Relaxed structures: WCrS2Se2

In strained WCrS2Se2, one S atom in 8 (next to 3 Cr) was replaced by As or Sb. All runs used one cell of 24 atoms, in which the atoms and the lattice normal to the strained plane relaxed.

WCrS2Se2 (P3m1), under -2% of biaxial strain in the (0001) plane, relaxed in PBE+D3(BJ) (VASP):
{"group": "P3m1", "cell": {"a": 3.097, "c": 12.406}, "sites": [["Cr", "1a", 0, 0, 0.7606], ["S", "1a", 0, 0, 0.1117], ["S", "1c", "2/3", "1/3", 0.8753], ["Se", "1a", 0, 0, 0.3821], ["Se", "1c", "2/3", "1/3", 0.6306], ["W", "1c", "2/3", "1/3", 0.2396]]}

As substituting for S (next to 3 Cr) in WCrS2Se2 (P3m1), under -2% of biaxial strain in the (0001) plane, 1 in 8, spin-polarized, relaxed in PBE+D3(BJ) (VASP):
{"group": "P3m1", "cell": {"a": 6.195, "c": 12.286}, "sites": [["As", "1a", 0, 0, 0.1081], ["Cr", "1c", "2/3", "1/3", 0.2366], ["Cr", "3d", 0.1695, 0.3389, 0.238], ["S", "1c", "2/3", "1/3", 0.8921], ["S", "3d", 0.0001, 0.5001, 0.1232], ["S", "3d", 0.166, 0.332, 0.892], ["Se", "1a", 0, 0, 0.3644], ["Se", "1c", "2/3", "1/3", 0.6194], ["Se", "3d", 0.1667, 0.3334, 0.6189], ["Se", "3d", 0.5009, 0.0019, 0.37], ["W", "1a", 0, 0, 0.7629], ["W", "3d", 0.0001, 0.5001, 0.7635]]}

Sb substituting for S (next to 3 Cr) in WCrS2Se2 (P3m1), under -2% of biaxial strain in the (0001) plane, 1 in 8, spin-polarized, relaxed in PBE+D3(BJ) (VASP):
{"group": "P3m1", "cell": {"a": 6.195, "c": 12.601}, "sites": [["Cr", "1c", "2/3", "1/3", 0.244], ["Cr", "3d", 0.17, 0.34, 0.2464], ["S", "1c", "2/3", "1/3", 0.8844], ["S", "3d", 0.1672, 0.3343, 0.8834], ["S", "3d", 0.5007, 0.0015, 0.1322], ["Sb", "1a", 0, 0, 0.0941], ["Se", "1a", 0, 0, 0.3678], ["Se", "1c", "2/3", "1/3", 0.6172], ["Se", "3d", 0.1664, 0.3328, 0.6173], ["Se", "3d", 0.5007, 0.0013, 0.3744], ["W", "1a", 0, 0, 0.7581], ["W", "3d", 0.5003, 0.0006, 0.7577]]}
